Hexagonal Mg3Hg3As2P from first principles

Mg3Hg3As2P was modelled from CaHgP (P-62m; itself made from CaAgP by substitution) by replacing 66.7% of the P by As in an ordered pattern, then replacing Ca by Mg.

We optimised the atoms and lattice with plane-wave PBE in VASP, keeping the symmetry. For comparison we relaxed it with the machine-learned potential PET-OMat-S.

Computing times, on virtual CPUs of a shared server
Method | k-points | One run
PBE (VASP) | 5×5×7 | 81 s on 1 CPU
r2SCAN (VASP) | 5×5×7 | 4.3 min on 1 CPU
PET-OMat-S | n/a | under 1 s on 1 CPU
One run is the wall time to compute the 9-atom cell from scratch, at fixed geometry with those k-points, plus any analysis of its bands, orbitals and charges, which differs between methods.

An atom moved by 1.9 Å as the cell relaxed, so its bonds may not be those that it was built with. A machine-learned potential finds that this structure, once disturbed, distorts and gains at least 43 meV per atom. The density of states is a broadened average over interpolated bands, and can be 20% or more from the value at the Fermi level itself. The formation energy's elemental references include orthorhombic P.

The crystal is hexagonal (P-6). Its primitive cell in JSON:
{"lattice_angstrom": [[7.3062, 0.0, 0.0], [-3.6531, 6.3273, 0.0], [0.0, 0.0, 4.2231]], "species": ["As", "As", "P", "Mg", "Mg", "Mg", "Hg", "Hg", "Hg"], "fractional": [[0.0, 0.0, 0.5556], [0.3333, 0.6667, 0.0556], [0.6667, 0.3333, 0.5556], [0.5996, 0.9458, 0.5556], [0.3462, 0.4004, 0.5556], [0.0542, 0.6538, 0.5556], [0.3373, 0.0917, 0.0556], [0.7545, 0.6627, 0.0556], [0.9083, 0.2455, 0.0556]]}

Method | Formation energy (eV/atom) | Volume per atom (Å³) | Bulk modulus (GPa) | Density of states at E_F (states/eV per atom)
PBE | −0.146 | 21.69 | n/a | 0.28
PET-OMat-S | −0.136 | 21.78 | 51 | n/a

It has no band gap in PBE. With 6×6×10 k-points in place of 5×5×7, PBE gives a density of states at E_F of 0.22 states/eV per atom.

At 0 K, PET-OMat-S finds it unstable, with imaginary vibration in a supercell of 18 atoms (down to 41i cm⁻¹).